ZrV5 (Cmmm)

ZrV5 was derived from NbV5 (Cmmm) by replacing Nb by Zr.

The DFT code relaxed the cell in PBEsol, with the DFT code's soft PAW datasets, plane waves to 420 eV, Gaussian smearing of 0.1 eV. A copy was also relaxed with the hybrid HSE06.

Computing times, on virtual CPUs of a shared Intel Xeon server
Method | k-points | One run
PBEsol | 10×10×13 | 2.1 min on 1 CPU
r2SCAN | 10×10×13 | 1.8 min on 1 CPU
HSE06 | 8×8×11 | 1.9 min on 8 CPUs
PBEsol+DMFT (w2dynamics) | 12×8×8 | not given
One run is the wall time to compute the 6-atom cell from scratch, at fixed geometry with those k-points, plus any analysis of its bands, orbitals and charges, which differs between methods. DMFT's k-points and times are for primitive cells, which can have fewer atoms, and one run covers its bands and all the iterations of its loop.

The plasma energy is the unscreened one, from the bands' slopes on the Fermi surface, which was sampled on a fine grid of its own, and not on the k-mesh. It is not the plasmon's energy, which is shifted by transitions between bands. Among metals that have been measured, Drude fits to optical data mostly come within 10% of such values for simple and noble metals. They are up to about 40% lower for transition metals and their compounds, and lower still for strongly correlated ones. The mean over directions is a root mean square. The product ρλ of resistivity and mean free path follows from the Fermi surface alone, which was sampled on a fine grid of its own, and not on the k-mesh. It assumes one mean free path λ for all electrons, and gives neither ρ nor λ by itself. The smaller it is, the less resistivity a thin film's or wire's surfaces add. As a guide to real films it is rough: among metals that have been measured, fits to resistivity against thickness match it for some, and are larger for most, at times tenfold. The mean over directions is a harmonic one. HSE06 tends to make a metal's bands too wide and its moments too large, so a GGA is often nearer to measurement.

data_ZrV5
_symmetry_space_group_name_H-M 'Cmmm'
_symmetry_Int_Tables_number 65
_cell_length_a 4.36
_cell_length_b 13.021
_cell_length_c 3.043
_cell_angle_alpha 90
_cell_angle_beta 90
_cell_angle_gamma 90
loop_
_atom_site_label
_atom_site_fract_x
_atom_site_fract_y
_atom_site_fract_z
V1 0 0.5 0.5
V2 0 0.3299 0
V3 0 0.1827 0.5
Zr1 0 0 0

Method | Formation energy (eV/atom) | Volume per atom (Å³) | Drude plasma energy (mean over directions), in eV | Resistivity times mean free path, ρλ (mean over directions), in 10⁻¹⁶ Ω m²
PBEsol | 0.138 | 14.40 | 5.17 | 5.79
HSE06 | 0.165 | 14.71 | n/a | n/a

It has no band gap in PBEsol, and the states at the Fermi level are mainly V d. It has none in HSE06 either. Dynamical mean-field theory (PBEsol+DMFT in w2dynamics; U = 4.9 eV and J = 0.64 eV on V d) describes the paramagnet at 600 K. Such results depend on U and J. The paramagnet is a Fermi liquid. It has a mass enhancement of 1.4 and unscreened d moments of up to 0.7 μB.

At 0 K, PBEsol finds an imaginary vibration in a supercell of 216 atoms, which may only come from too few k-points. In PBEsol it is unstable against its elements.